Relaxed structures: TeSe3O

A uniaxial stress strained TeSe3O along [010]. Positive strain is tensile. Indices refer to the conventional cell of the ordered crystal (P1). The atoms and the rest of the lattice relaxed, so that the only stress is the imposed one.

TeSe3O (P1), +1.5% uniaxial strain along [010], relaxed in PBEsol (VASP):
10
Lattice="-0.2403 -0.0001 4.0408 6.3339 0.0266 0.0049 -1.7784 9.4276 -1.6275" pbc="T T T"
Se 2.891 3.211 -0.149
Se 4.334 6.604 -0.114
Te 1.889 7.959 -0.149
Se 0.645 3.801 0.435
O 4.921 0.079 1.457
Se 1.767 0.582 1.639
O 2.06 8.291 1.81
Se 3.425 4.927 2.34
Te 4.261 9.354 2.352
Se 5.463 2.41 3.147

TeSe3O (P1), +3% uniaxial strain along [010], relaxed in PBEsol (VASP):
10
Lattice="-0.2395 0.0011 4.0339 6.4216 0.0533 0.01 -1.7608 9.4017 -1.6203" pbc="T T T"
Se 2.928 3.212 -0.149
Se 4.411 6.589 -0.11
Te 1.989 7.956 -0.144
Se 0.681 3.794 0.436
O 4.992 0.111 1.459
Se 1.775 0.575 1.642
O 2.148 8.292 1.811
Se 3.476 4.925 2.333
Te 4.371 9.367 2.365
Se 5.555 2.449 3.159

TeSe3O (P1), +3% uniaxial strain along [010], relaxed in r2SCAN (VASP) (doubtful: the cells may differ in a second way, such as a distortion that only some of them made, so their differences needn't come from the stated change):
10
Lattice="-0.251 0.0219 4.0716 6.4764 -0.0408 -0.0032 -1.9102 10.162 -1.6029" pbc="T T T"
Te 1.991 8.572 -0.294
O 3.206 10.105 -0.168
Se 2.831 3.581 -0.146
Se 4.228 7.075 -0.107
Te 0.074 0.038 0.003
Se 0.569 3.932 0.467
Se 1.865 0.627 1.621
O 2.023 8.829 1.806
Se 3.297 5.368 2.494
Se 5.575 2.443 3.251

TeSe3O (P1), +4.5% uniaxial strain along [010], relaxed in PBEsol (VASP):
10
Lattice="-0.2388 0.0023 4.0237 6.5159 0.0737 0.0163 -1.7591 9.3889 -1.6138" pbc="T T T"
Se 2.965 3.213 -0.15
Se 4.475 6.58 -0.108
Te 2.081 7.962 -0.144
Se 0.719 3.786 0.442
O 5.07 0.137 1.458
Se 1.781 0.566 1.646
O 2.224 8.299 1.809
Se 3.52 4.925 2.325
Te 4.473 9.391 2.373
Se 5.653 2.488 3.173

TeSe3O (P1), +4.5% uniaxial strain along [010], relaxed in r2SCAN (VASP) (doubtful: the cells may differ in a second way, such as a distortion that only some of them made, so their differences needn't come from the stated change):
10
Lattice="-0.3552 0.0615 4.3472 6.5752 -0.0433 -0.1657 -1.9042 9.9085 -1.564" pbc="T T T"
Te -1.886 9.906 -1.54
Se 2.889 3.443 -0.131
Se 4.291 6.893 -0.113
Te 2.042 8.394 -0.071
Se 0.636 3.824 0.495
O 5.132 0.023 1.22
Se 1.791 0.579 1.645
O 2.082 8.694 1.755
Se 3.209 5.253 2.779
Se 5.622 2.449 3.32

TeSe3O (P1), +4.5% uniaxial strain along [010], other dimensions held, relaxed in PBEsol (VASP):
10
Lattice="-0.2507 -0.0008 4.0523 6.5211 -0.0005 -0.0001 -1.8713 9.4572 -1.6344" pbc="T T T"
Se 2.972 3.189 -0.157
Te 1.947 7.985 -0.166
Se 4.349 6.609 -0.126
Se 0.735 3.766 0.457
O 5.054 0.082 1.43
Se 1.771 0.543 1.643
O 2.087 8.299 1.777
Se 3.468 4.91 2.351
Te 4.339 9.382 2.365
Se 5.652 2.416 3.186

TeSe3O (P1), +4.5% uniaxial strain along [010], other dimensions held, relaxed in r2SCAN (VASP) (doubtful: the cells may differ in a second way, such as a distortion that only some of them made, so their differences needn't come from the stated change):
10
Lattice="-0.3647 0.0497 4.3861 6.5821 -0.1203 -0.1798 -2.0174 9.9953 -1.6076" pbc="T T T"
Te -2.005 9.988 -1.579
Se 2.879 3.442 -0.14
Se 4.175 6.927 -0.141
Te 1.919 8.423 -0.114
Se 0.63 3.81 0.501
O 5.133 -0.047 1.209
Se 1.794 0.558 1.638
O 1.95 8.714 1.71
Se 3.149 5.243 2.8
Se 5.617 2.352 3.341
